Ni4Hg3Sn3 (P2/m)

The starting structure is that of Pt2Ga3 (P-3m1), with Ga replaced by equal parts of Hg and Sn and Pt replaced by Ni in one ordered arrangement.

How was it computed?
Structure relaxed by PBE in the program VASP. Relaxed separately: the machine-learned potential PET-OMat-S.

Computing times, on virtual CPUs of a shared server
Method | k-points | One run
PBE (VASP) | 6×7×4 | 3.6 min on 2 CPUs
r2SCAN (VASP) | 6×7×4 | 4.1 min on 8 CPUs
PET-OMat-S | n/a | under 1 s on 1 CPU
One run is the wall time to compute the 10-atom cell from scratch, at fixed geometry with those k-points, plus any analysis of its bands, orbitals and charges, which differs between methods.

The density of states is a broadened average over interpolated bands, and can be 20% or more from the value at the Fermi level itself. The properties listed below are for a state with no moment on Ni.

Where are the atoms?
The crystal is monoclinic (P2/m). Its primitive cell in POSCAR format:
Ni4Hg3Sn3
1.0
0 5.3775 -0.0034
4.4496 0 0
0 0.0452 -7.7202
Ni Sn Hg
4 3 3
Direct
0.1296 0.5 0.1627
0.8548 0 0.3369
0.1452 0 0.6631
0.8704 0.5 0.8373
0 0 0
0.3487 0 0.3311
0.6513 0 0.6689
0.6333 0.5 0.1688
0 0.5 0.5
0.3667 0.5 0.8312

What is known of its stability?
At 0 K, local-orbital LDA in the program CP2K finds no imaginary vibration at the zone centre.

What does the calculation predict?
Property | PBE | PET-OMat-S
Formation energy (eV/atom) | −0.006 | −0.004
Volume per atom (Å³) | 18.47 | 18.30
Bulk modulus (GPa) | n/a | 94
Density of states at E_F (states/eV per atom) | 0.50 | n/a
Highest phonon at Γ (cm⁻¹) | n/a | 204

It has no band gap in PBE, and the states at the Fermi level are mainly Ni d. Local-orbital LDA in the program CP2K disagrees on the volume per atom, giving 16.94 Å³.